V4MnCrAl2 (P-4m2)

This crystal was built from V2MoAl (P42/mmc) by replacing Mo by Mn, then making a 1 + 1 superlattice of Mn and Cr (001) planes.

VASP relaxed the cell in r2SCAN, with PBE PAW potentials (Al, V_sv, Cr, Mn_pv), a 500 eV cutoff, Gaussian smearing of 0.1 eV. That geometry also served for LDA (GPAW). A copy was also relaxed with PBEsol (VASP) and the machine-learned potential PET-OMat-S.

Computing times, on virtual CPUs of a shared Intel Xeon server
Method | k-points | One run
r2SCAN (VASP) | 7×7×7 | not given
r2SCAN (GPAW) | 7×7×7 | 2.7 min on 8 CPUs
PBEsol (VASP) | 7×7×7 | not given
LDA (GPAW) | 7×7×7 | 3.2 min on 2 CPUs
v2-sregTM (VASP) | 7×7×7 | not given
SCAN (VASP) | 7×7×7 | not given
PET-OMat-S | n/a | under 1 s on 1 CPU
One run is the wall time to compute the 8-atom cell from scratch, at fixed geometry with those k-points, plus any analysis of its bands, orbitals and charges, which differs between methods.

The properties listed below are for a state with no moment on Cr or Mn. The formation energy's elemental references include antiferromagnetic fcc Mn. The density of states is a broadened average over interpolated bands, and can be 20% or more from the value at the Fermi level itself.

{"space_group": "P-4m2 (No. 115)", "abc_angstrom": [4.655, 4.655, 4.727], "angles": [90, 90, 90], "sites": [["Al", "2g", 0.5, 0, 0.2501], ["V", "4j", 0, 0.2525, 0.2501], ["Cr", "1b", 0.5, 0.5, 0], ["Mn", "1c", 0.5, 0.5, 0.5]]}

Method | Formation energy (eV/atom) | Volume per atom (Å³) | Bulk modulus (GPa) | Density of states within 0.4 eV of E_F (states/eV per atom)
r2SCAN | −0.102 | 12.81 | n/a | 1.07
PBEsol | −0.175 | 12.61 | n/a | 1.12
PET-OMat-S | −0.163 | 13.08 | 145 | n/a
LDA | n/a | n/a | n/a | 1.17

It has no band gap in r2SCAN.

At 0 K, PET-OMat-S finds no imaginary vibration in a supercell of 64 atoms.